Hf3TiSe8 (P1)

Hf3TiSe8 was built from HfO2 (P21/c) by replacing O by Se, then replacing 25% of the Hf by Ti in an ordered pattern.

Method
Structure relaxed by r2SCAN in our DFT code. Also run on that structure: the hybrid HSE06 (VASP). Relaxed separately: PBEsol (our DFT code).

Computing times, on virtual CPUs of a shared AMD EPYC server
Method | k-points | One run
r2SCAN (our DFT code) | 4×4×4 | 3.8 min on 1 CPU
PBEsol (our DFT code) | 4×4×4 | 2.3 min on 1 CPU
SCAN (VASP) | 4×4×4 | not given
MS0 (VASP) | 4×4×4 | not given
HSE06 (VASP) | 2×2×2 | not given
B1WC (VASP) | 2×2×2 | not given
One run is the wall time to compute the 12-atom cell from scratch, at fixed geometry with those k-points, plus any analysis of its bands, orbitals and charges, which differs between methods.

Structure
The crystal is triclinic (P1). Its primitive cell in extended XYZ format, in Å:
12
Lattice="6.3488 0.0063 0.0166 0.0065 6.6056 0.0011 -1.0467 0.0001 6.5147" pbc="T T T"
Se -0.053 4.853 3.28
Se 5.401 1.758 3.215
Se 5.897 1.507 0.024
Se 0.475 5.113 0.071
Se 1.93 0.909 4.387
Se 3.309 5.707 2.095
Se 2.851 4.18 5.346
Se 2.449 2.352 1.185
Ti 1.087 0.434 1.961
Hf 4.282 6.219 4.575
Hf 4.79 3.709 1.329
Hf 0.481 2.93 5.212

Hf has 7 Se at 2.60 to 2.79 Å; Ti has 7 Se at 2.48 to 2.80 Å.

Properties
Property | Method and value
Band gap (eV) | r2SCAN gives 0.52, HSE06 gives 0.98, PBEsol gives 0.12
Formation energy (eV/atom) | r2SCAN gives −1.314, PBEsol gives −1.149
Volume per atom (Å³) | r2SCAN gives 22.78, PBEsol gives 21.76
Bulk modulus (GPa) | PBEsol gives 53
Harmonic-mean electron mass (m_e) | r2SCAN gives 1.004
Harmonic-mean hole mass (m_e) | r2SCAN gives 0.34

In r2SCAN the gap is indirect; the valence edge is mainly Se p; the conduction edge is mainly Ti d and Hf d.

Stability
At 0 K, r2SCAN finds no imaginary vibration at the zone centre. Its r2SCAN energy of mixing from HfSe2 and TiSe2 in the P21/c structure is +9 meV/atom.